Relaxed structures: Zr2Te

Biaxial strain was applied to Zr2Te in the (010) plane. Positive strain is tensile. The atoms and the rest of the lattice relaxed, so that the only stress is the imposed one.

Zr2Te (Cmcm), relaxed in r2SCAN:
{"group": "Cmcm", "cell": {"a": 3.736, "b": 14.589, "c": 4.928}, "sites": [["Te", "4c", 0, 0.4014, 0.75], ["Zr", "4c", 0, 0.0688, 0.75], ["Zr", "4c", 0, 0.2593, 0.25]]}

Zr2Te (Cmcm), relaxed in HSE06:
{"group": "Cmcm", "cell": {"a": 3.7, "b": 14.517, "c": 4.927}, "sites": [["Te", "4c", 0, 0.4014, 0.75], ["Zr", "4c", 0, 0.0683, 0.75], ["Zr", "4c", 0, 0.2592, 0.25]]}

Zr2Te (Cmcm), -3% biaxial strain in the (010) plane, relaxed in r2SCAN:
{"group": "Cmcm", "cell": {"a": 3.624, "b": 14.958, "c": 4.78}, "sites": [["Te", "4c", 0, 0.4004, 0.75], ["Zr", "4c", 0, 0.069, 0.75], ["Zr", "4c", 0, 0.2598, 0.25]]}

Zr2Te (Cmcm), -3% biaxial strain in the (010) plane, relaxed in PBEsol:
{"group": "Cmcm", "cell": {"a": 3.58, "b": 14.832, "c": 4.704}, "sites": [["Te", "4c", 0, 0.401, 0.75], ["Zr", "4c", 0, 0.0699, 0.75], ["Zr", "4c", 0, 0.26, 0.25]]}

Zr2Te (Cmcm), -3% biaxial strain in the (010) plane, relaxed in HSE06:
{"group": "Cmcm", "cell": {"a": 3.589, "b": 14.872, "c": 4.779}, "sites": [["Te", "4c", 0, 0.4004, 0.75], ["Zr", "4c", 0, 0.0682, 0.75], ["Zr", "4c", 0, 0.2599, 0.25]]}

Zr2Te (Cmcm), -1.5% biaxial strain in the (010) plane, relaxed in r2SCAN:
{"group": "Cmcm", "cell": {"a": 3.68, "b": 14.768, "c": 4.854}, "sites": [["Te", "4c", 0, 0.401, 0.75], ["Zr", "4c", 0, 0.0689, 0.75], ["Zr", "4c", 0, 0.2596, 0.25]]}

Zr2Te (Cmcm), -1.5% biaxial strain in the (010) plane, relaxed in PBEsol:
{"group": "Cmcm", "cell": {"a": 3.635, "b": 14.63, "c": 4.776}, "sites": [["Te", "4c", 0, 0.4016, 0.75], ["Zr", "4c", 0, 0.0697, 0.75], ["Zr", "4c", 0, 0.2599, 0.25]]}

Zr2Te (Cmcm), -1.5% biaxial strain in the (010) plane, relaxed in HSE06:
{"group": "Cmcm", "cell": {"a": 3.644, "b": 14.688, "c": 4.853}, "sites": [["Te", "4c", 0, 0.4009, 0.75], ["Zr", "4c", 0, 0.0683, 0.75], ["Zr", "4c", 0, 0.2596, 0.25]]}

Zr2Te (Cmcm), +1.5% biaxial strain in the (010) plane, relaxed in r2SCAN:
{"group": "Cmcm", "cell": {"a": 3.793, "b": 14.425, "c": 5.002}, "sites": [["Te", "4c", 0, 0.4017, 0.75], ["Zr", "4c", 0, 0.0688, 0.75], ["Zr", "4c", 0, 0.2588, 0.25]]}

Zr2Te (Cmcm), +1.5% biaxial strain in the (010) plane, relaxed in PBEsol:
{"group": "Cmcm", "cell": {"a": 3.746, "b": 14.261, "c": 4.922}, "sites": [["Te", "4c", 0, 0.4023, 0.75], ["Zr", "4c", 0, 0.0695, 0.75], ["Zr", "4c", 0, 0.2591, 0.25]]}

Zr2Te (Cmcm), +1.5% biaxial strain in the (010) plane, relaxed in HSE06:
{"group": "Cmcm", "cell": {"a": 3.755, "b": 14.359, "c": 5.001}, "sites": [["Te", "4c", 0, 0.4018, 0.75], ["Zr", "4c", 0, 0.0683, 0.75], ["Zr", "4c", 0, 0.2586, 0.25]]}

Zr2Te (Cmcm), +3% biaxial strain in the (010) plane, relaxed in r2SCAN:
{"group": "Cmcm", "cell": {"a": 3.849, "b": 14.269, "c": 5.076}, "sites": [["Te", "4c", 0, 0.4019, 0.75], ["Zr", "4c", 0, 0.0687, 0.75], ["Zr", "4c", 0, 0.2581, 0.25]]}

Zr2Te (Cmcm), +3% biaxial strain in the (010) plane, relaxed in PBEsol:
{"group": "Cmcm", "cell": {"a": 3.801, "b": 14.09, "c": 4.994}, "sites": [["Te", "4c", 0, 0.4025, 0.75], ["Zr", "4c", 0, 0.0694, 0.75], ["Zr", "4c", 0, 0.2584, 0.25]]}

Zr2Te (Cmcm), +3% biaxial strain in the (010) plane, relaxed in HSE06:
{"group": "Cmcm", "cell": {"a": 3.811, "b": 14.207, "c": 5.075}, "sites": [["Te", "4c", 0, 0.4022, 0.75], ["Zr", "4c", 0, 0.0683, 0.75], ["Zr", "4c", 0, 0.2579, 0.25]]}

Zr2Te (Cmcm), +3% biaxial strain in the (010) plane, other dimensions held, relaxed in r2SCAN:
{"group": "Cmcm", "cell": {"a": 3.849, "b": 14.589, "c": 5.076}, "sites": [["Te", "4c", 0, 0.4016, 0.75], ["Zr", "4c", 0, 0.0686, 0.75], ["Zr", "4c", 0, 0.2585, 0.25]]}

Zr2Te (Cmcm), +3% biaxial strain in the (010) plane, other dimensions held, relaxed in PBEsol:
{"group": "Cmcm", "cell": {"a": 3.801, "b": 14.438, "c": 4.994}, "sites": [["Te", "4c", 0, 0.4022, 0.75], ["Zr", "4c", 0, 0.0694, 0.75], ["Zr", "4c", 0, 0.2589, 0.25]]}

Zr2Te (Cmcm), +3% biaxial strain in the (010) plane, other dimensions held, relaxed in HSE06:
{"group": "Cmcm", "cell": {"a": 3.811, "b": 14.517, "c": 5.075}, "sites": [["Te", "4c", 0, 0.4018, 0.75], ["Zr", "4c", 0, 0.0681, 0.75], ["Zr", "4c", 0, 0.2583, 0.25]]}
